Computed properties of W2Re2Se7Te (Pm)

The starting structure is that of WSe2 (P6_3/mmc), with 1/8 of the Se replaced by Te and 1/2 of the W replaced by Re in one ordered arrangement.

How was it computed?
Structure relaxed by PBE+D3(BJ) in the program VASP.

Computing times, on virtual CPUs of a shared server
Method | k-points | One run
PBE+D3(BJ) (VASP) | 5×9×3 | 2.4 min on 4 CPUs
One run is the wall time to compute the 12-atom cell from scratch, at fixed geometry with those k-points, plus any analysis of its bands, orbitals and charges, which differs between methods.

A machine-learned potential finds that this structure, once disturbed, distorts and gains at least 11 meV per atom. The density of states is a broadened average over interpolated bands, and can be 20% or more from the value at the Fermi level itself.

Where are the atoms?
The crystal is monoclinic (Pm). Its primitive cell in extended XYZ format, in Å:
12
Lattice="5.8145 0 -0.0003 0 3.2392 0 -0.0606 0 12.9727" pbc="T T T"
Se 1.928 1.62 11.421
Se 0.946 0 5.045
Se 1.921 1.62 8.069
Se 0.989 0 1.34
Se 4.822 0 11.432
Se 4.83 0 8.06
Se 3.777 1.62 1.745
Te 3.767 1.62 4.878
W 0.934 0 9.748
W 3.849 1.62 9.742
Re 1.625 1.62 3.179
Re 5.134 0 3.176

What does the calculation predict?
Method | Formation energy (eV/atom) | Volume per atom (Å³) | Density of states within 0.4 eV of E_F (states/eV per atom)
PBE+D3(BJ) | −0.334 | 20.36 | 0.17

It has no band gap in PBE+D3(BJ), and the states at the Fermi level are mainly Re d.